La4IrIn3 (Pmm2)

La4IrIn3 was modelled from La4NiGa3 (Pmm2) by replacing Ga by In, then replacing Ni by Ir.

Method
Our DFT code relaxed the cell in r2SCAN, with our DFT code's soft PAW datasets, plane waves to 500 eV, Gaussian smearing of 0.1 eV. A copy was also relaxed with the hybrid HSE12s (our DFT code), PBEsol (our DFT code) and the machine-learned potential MACE-MPA-0.

Computing times, on virtual CPUs of a shared AMD EPYC server
Method | k-points | One run
r2SCAN (our DFT code) | 8×8×3 | 2.1 min on 1 CPU
PBEsol (our DFT code) | 8×8×3 | 75 s on 1 CPU
r2SCAN+rVV10 (our DFT code) | 8×8×3 | 77 s on 1 CPU
HSE12s (our DFT code) | 7×7×3 | 70 s on 6 CPUs
MACE-MPA-0 | n/a | under 1 s on 1 CPU
One run is the wall time to compute the 8-atom cell from scratch, at fixed geometry with those k-points, plus any analysis of its bands, orbitals and charges, which differs between methods.

HSE12s tends to make a metal's bands too wide and its moments too large, so a GGA is often nearer to measurement. HSE12s is a refit of the screened hybrid HSE06, with more exact exchange of half the range. The density of states is a broadened average over interpolated bands, and can be 20% or more from the value at the Fermi level itself.

Structure
The crystal is orthorhombic (Pmm2). Its primitive cell in extended XYZ format, in Å:
8
Lattice="4.7052 0 0 0 4.5797 0 0 0 11.3598" pbc="T T T"
Ir 0 0 2.884
In 0 2.29 8.578
In 2.353 0 4.51
In 2.353 2.29 10.367
La 0 0 0.145
La 0 2.29 5.041
La 2.353 0 7.826
La 2.353 2.29 2.216

Properties
Property | r2SCAN | HSE12s | PBEsol | MACE-MPA-0
Formation energy (eV/atom) | −0.626 | n/a | −0.482 | −0.521
Volume per atom (Å³) | 30.60 | 30.67 | 29.11 | 30.38
Density of states at E_F (states/eV per atom) | 0.90 | 0.77 | 1.01 | n/a
Highest phonon at Γ (cm⁻¹) | 151 | n/a | 161 | 145

It has no band gap in r2SCAN, and the states at the Fermi level are mainly La d and In p. It has none in HSE12s either. PBEsol in the program GPAW has no result, as it didn't converge within the allowed steps.

Stability
At 0 K, r2SCAN finds it unstable, with imaginary vibration at the zone centre (down to 26i cm⁻¹).